Relaxed structures: BaSe

Hydrostatic pressure was applied to BaSe. The atoms and the lattice relaxed at each pressure.

BaSe (Fm-3m), relaxed in PBE+D3(BJ) (Quantum ESPRESSO):
{"group": "Fm-3m", "cell": {"a": 6.592}, "sites": [["Ba", "4a", 0, 0, 0], ["Se", "4b", 0, 0, 0.5]]}

BaSe (Fm-3m), relaxed in vdW-DF2 (SIESTA):
{"group": "Fm-3m", "cell": {"a": 6.808}, "sites": [["Ba", "4a", 0, 0, 0], ["Se", "4b", 0, 0, 0.5]]}

BaSe (Fm-3m), at 0.5 GPa, relaxed in PBEsol (VASP):
{"group": "Fm-3m", "cell": {"a": 6.524}, "sites": [["Ba", "4a", 0, 0, 0], ["Se", "4b", 0, 0, 0.5]]}

BaSe (Fm-3m), at 0.5 GPa, relaxed in PBE+D3(BJ) (Quantum ESPRESSO):
{"group": "Fm-3m", "cell": {"a": 6.564}, "sites": [["Ba", "4a", 0, 0, 0], ["Se", "4b", 0, 0, 0.5]]}

BaSe (Fm-3m), at 0.5 GPa, relaxed in vdW-DF2 (SIESTA):
{"group": "Fm-3m", "cell": {"a": 6.777}, "sites": [["Ba", "4a", 0, 0, 0], ["Se", "4b", 0, 0, 0.5]]}

BaSe (Fm-3m), at 1 GPa, relaxed in PBE+D3(BJ) (Quantum ESPRESSO):
{"group": "Fm-3m", "cell": {"a": 6.538}, "sites": [["Ba", "4a", 0, 0, 0], ["Se", "4b", 0, 0, 0.5]]}

BaSe (Fm-3m), at 1 GPa, relaxed in vdW-DF2 (SIESTA):
{"group": "Fm-3m", "cell": {"a": 6.747}, "sites": [["Ba", "4a", 0, 0, 0], ["Se", "4b", 0, 0, 0.5]]}

BaSe (Fm-3m), at 1.5 GPa, relaxed in PBE+D3(BJ) (Quantum ESPRESSO):
{"group": "Fm-3m", "cell": {"a": 6.513}, "sites": [["Ba", "4a", 0, 0, 0], ["Se", "4b", 0, 0, 0.5]]}

BaSe (Fm-3m), at 1.5 GPa, relaxed in vdW-DF2 (SIESTA):
{"group": "Fm-3m", "cell": {"a": 6.719}, "sites": [["Ba", "4a", 0, 0, 0], ["Se", "4b", 0, 0, 0.5]]}
